Relaxed structures: W2Mo7Pt3

In W2Mo7Pt3, one Mo atom in 14 (site 3 of 4) was replaced by Ti or Hf. All runs used one cell of 24 atoms, in which the atoms and the lattice relaxed.

Ti substituting for Mo (site 3 of 4) in W2Mo7Pt3 (Pm), 1 in 14, relaxed in PBEsol:
24
Lattice="3.8873 -0.0439 5.5937 -3.8873 -0.0439 5.5937 0 -8.4088 2.8626" pbc="T T T"
Mo 0.004 -2.817 1.909
Mo -1.944 -1.424 3.277
Pt 0.025 -8.417 4.737
Mo -0.007 -5.602 4.68
Pt -0.013 -2.83 4.699
Mo 0.014 -0.054 4.663
Mo -1.944 -7.031 6.107
Ti 1.944 -7.017 6.088
Mo -1.944 -4.237 6.111
Mo 1.944 -4.177 6.109
W 1.944 -1.461 6.098
W -1.944 -1.422 6.058
Pt 0.028 -5.658 7.479
Pt 3.86 -5.658 7.479
Mo -0.004 -2.861 7.503
W -1.944 -7.053 8.833
Mo -1.944 -4.266 8.885
Mo 1.944 -4.292 8.916
Mo -1.944 -1.532 8.859
W 1.944 -7.068 8.957
Pt -0.025 -8.461 10.331
Mo 0.007 -5.646 10.274
Pt 0.013 -2.874 10.293
Mo -0.014 -0.098 10.257

Ti substituting for Mo (site 3 of 4) in W2Mo7Pt3 (Pm), 1 in 14, relaxed in r2SCAN:
24
Lattice="3.8932 -0.0586 5.6398 -3.8932 -0.0586 5.6398 0 -8.4788 2.9077" pbc="T T T"
Mo 0.002 -2.842 1.936
Mo -1.947 -1.437 3.315
Mo 0.017 -5.654 4.725
Mo 0.036 -0.07 4.705
Pt 0.034 -8.488 4.8
Pt -0.008 -2.862 4.75
W -1.947 -1.45 6.099
Mo -1.947 -7.094 6.169
Ti 1.947 -7.084 6.152
Mo -1.947 -4.287 6.17
Mo 1.947 -4.204 6.183
W 1.947 -1.487 6.171
Pt 0.037 -5.725 7.549
Pt 3.856 -5.725 7.549
Mo -0.002 -2.901 7.576
W -1.947 -7.139 8.896
Mo -1.947 -4.319 8.949
Mo -1.947 -1.583 8.927
Mo 1.947 -4.353 9.023
W 1.947 -7.14 9.067
Mo -0.036 -0.128 10.345
Pt -0.034 -8.547 10.439
Mo -0.017 -5.712 10.365
Pt 0.008 -2.92 10.39

Ti substituting for Mo (site 3 of 4) in W2Mo7Pt3 (Pm), 1 in 14, relaxed in HSE06:
24
Lattice="3.837 -0.0748 5.6523 -3.837 -0.0748 5.6523 0 -8.4902 2.9385" pbc="T T T"
Mo 0.02 -2.852 1.951
Mo -1.918 -1.444 3.335
Mo 0.074 -5.661 4.75
Mo 0.084 -0.089 4.714
Pt 0.05 -8.499 4.834
Pt 0.009 -2.878 4.774
W -1.918 -1.475 6.071
Mo -1.918 -7.114 6.198
Ti 1.918 -7.104 6.193
Mo -1.918 -4.334 6.166
Mo 1.918 -4.19 6.244
W 1.918 -1.511 6.237
Pt 0.051 -5.755 7.579
Pt 3.786 -5.755 7.579
Mo -0.02 -2.926 7.604
W -1.918 -7.177 8.893
Mo -1.918 -4.334 8.934
Mo -1.918 -1.634 8.933
Mo 1.918 -4.378 9.095
W 1.918 -7.142 9.153
Mo -0.074 -5.736 10.402
Pt -0.009 -2.953 10.426
Mo -0.084 -0.164 10.366
Pt -0.05 -8.574 10.486

Hf substituting for Mo (site 3 of 4) in W2Mo7Pt3 (Pm), 1 in 14, relaxed in PBEsol:
24
Lattice="3.9101 -0.0366 5.607 -3.9101 -0.0366 5.607 0 -8.4415 2.8583" pbc="T T T"
Mo 0.004 -2.827 1.915
Pt 0 -0.026 1.864
Mo -0.111 -5.598 4.668
Pt -0.037 -2.835 4.711
Mo -0.048 -0.068 4.684
Mo -1.955 -7.065 6.12
Hf 1.955 -7.028 6.07
Mo 1.955 -4.131 6.11
W 1.955 -1.465 6.063
W -1.955 -1.404 6.088
Mo -1.955 -4.213 6.171
Pt 0.008 -5.653 7.501
Pt 3.903 -5.653 7.501
Mo -0.004 -2.864 7.522
Pt 0 -0.063 7.471
W -1.955 -7.052 8.819
Mo 1.955 -4.3 8.91
Mo -1.955 -1.579 8.88
Mo 1.955 -1.486 8.859
W 1.955 -7.118 8.971
Mo -1.955 -4.291 8.971
Mo 0.111 -5.635 10.275
Pt 0.037 -2.872 10.318
Mo 0.048 -0.104 10.291

Hf substituting for Mo (site 3 of 4) in W2Mo7Pt3 (Pm), 1 in 14, relaxed in r2SCAN:
24
Lattice="3.9238 -0.0471 5.648 -3.9238 -0.0471 5.648 0 -8.5051 2.8946" pbc="T T T"
Pt 0.003 -0.026 1.879
Mo 0 -2.85 1.952
Mo -0.153 -5.641 4.695
Mo -0.019 -0.079 4.719
Pt -0.04 -2.86 4.767
Hf 1.962 -7.064 6.08
W 1.962 -1.506 6.133
W -1.962 -1.42 6.141
Mo -1.962 -7.134 6.187
Mo 1.962 -4.16 6.152
Mo -1.962 -4.238 6.254
Pt -0.003 -0.073 7.527
Pt 0.021 -5.71 7.552
Pt 3.903 -5.71 7.552
Mo 0 -2.897 7.6
W -1.962 -7.127 8.862
Mo -1.962 -1.615 8.947
Mo 1.962 -1.496 8.945
W 1.962 -7.202 9.031
Mo 1.962 -4.335 8.986
Mo -1.962 -4.361 9.059
Mo 0.153 -5.689 10.343
Pt 0.04 -2.907 10.415
Mo 0.019 -0.126 10.367

Hf substituting for Mo (site 3 of 4) in W2Mo7Pt3 (Pm), 1 in 14, relaxed in HSE06:
24
Lattice="3.8938 -0.053 5.6424 -3.8938 -0.053 5.6424 0 -8.492 2.9007" pbc="T T T"
Pt 0 -0.027 1.877
Mo -0.029 -2.85 1.971
Mo -1.947 -1.425 3.319
Mo -0.197 -5.63 4.681
Mo 0 -0.088 4.714
Pt -0.045 -2.859 4.782
Hf 1.947 -7.054 6.045
Mo 1.947 -4.155 6.12
W 1.947 -1.536 6.139
W -1.947 -1.423 6.142
Mo -1.947 -7.136 6.209
Mo -1.947 -4.225 6.293
Pt 0.039 -5.704 7.536
Pt 3.855 -5.704 7.536
Pt 0 -0.08 7.519
Mo 0.029 -2.903 7.613
W -1.947 -7.12 8.825
Mo -1.947 -1.653 8.919
W 1.947 -7.2 9.03
Mo -1.947 -4.361 9.047
Mo 1.947 -4.323 9.002
Mo 0.197 -5.683 10.324
Pt 0.045 -2.912 10.424
Mo 0 -0.141 10.357
